Tetragonal Tm2MnC2 from first principles

The starting structure is that of Nb2OsB2 (P4/mnc), with Nb replaced by Tm, Os replaced by Mn, and B replaced by C.

Method
VASP relaxed the atoms and the lattice in PBE, with PBE PAW potentials (C, Mn_pv, Tm_3), a 520 eV cutoff, Gaussian smearing of 0.1 eV and 4×4×4 k-points along the computed cell's own vectors. The spins are collinear and spin–orbit coupling is left out, so no moment has an orbital part. An atom's moment is the part within a sphere round it, so the atoms' moments needn't add up to the cell's. In a test, such moments on V to Ni lay typically 0.2 to 0.4 μB from measured ordered moments. In a test, a search of spin orders like the one below ended with antiparallel spins for three in four known antiferromagnets, and with parallel ones for seven in eight ferromagnets.

Computing times, on virtual CPUs of a shared Intel Xeon server
Method | k-points | Work | Runs | Total CPU time
PBE (VASP) | 4×4×4 | 1 cell of 20 atoms, relaxed | 7 | 2.4 h
A total includes any relaxation, mostly from another method's geometry, and further runs for band edges, spin states, other properties or references, whose cells and meshes can differ.

A machine-learned potential finds that the relaxed structure, once disturbed, distorts and gains about 21 meV per atom or more. The 4f electrons of Tm are frozen in the core, as in Tm³⁺, so no computed moment includes theirs. By Hund's rules the free ion has 7 μB, from spin and orbit together, and a crystal's field can lower that. The PBE formation energy is against the pure elements, each relaxed by the same method, and has no fitted corrections. In a test on known compounds, such values lay typically 0.05 eV per atom from measured enthalpies, and over 0.18 in one case of ten. It doesn't show whether the crystal is stable against other compounds.

Structure
The crystal is tetragonal (P4/mbm). Its 20-atom cell in fractional coordinates:
a, b, c = 6.308, 6.308, 6.954 Å; α, β, γ = 90°, 90°, 90°
C 0.4167 0.9167 0.25
C 0.5833 0.0833 0.25
C 0.0833 0.4167 0.75
C 0.9167 0.5833 0.75
C 0.9167 0.5833 0.25
C 0.0833 0.4167 0.25
C 0.4167 0.9167 0.75
C 0.5833 0.0833 0.75
Mn 0.5 0.5 0.25
Mn 0 0 0.75
Mn 0.5 0.5 0.75
Mn 0 0 0.25
Tm 0.6893 0.8107 0.5
Tm 0.3107 0.1893 0.5
Tm 0.8107 0.3107 0
Tm 0.1893 0.6893 0
Tm 0.8107 0.3107 0.5
Tm 0.1893 0.6893 0.5
Tm 0.3107 0.1893 0
Tm 0.6893 0.8107 0

Spin moments in μB, without the 4f electrons of Tm, in the same order of atoms:
PBE: −0.02 −0.02 −0.02 −0.02 −0.02 −0.02 −0.02 −0.02 3.03 3.03 3.03 3.03 −0.13 −0.13 −0.13 −0.13 −0.13 −0.13 −0.13 −0.13

Results
Property | Method and value
Net spin moment of the 20-atom cell, without the 4f electrons of Tm | PBE gives 11.28 μB
Formation energy | PBE gives −0.002 eV/atom
Volume | PBE gives 13.83 Å³ per atom

In PBE the state given has parallel spins, and no gap or one of under 0.1 eV. Its spins started with sizes of 4 μB on Mn. The crystal was first relaxed from a start with parallel spins, and two other patterns of signs were then tried at that geometry. The first state is the one given. The nearest other had antiparallel spins that cancel, and lay 69 meV per atom of Mn above it. An order that wasn't tried may lie lower. The relaxation kept the symmetry of the atoms and their starting spins. Any distortions of under 0.02 Å were then averaged out. The crystal started in the space group P4/mnc and ended in P4/mbm.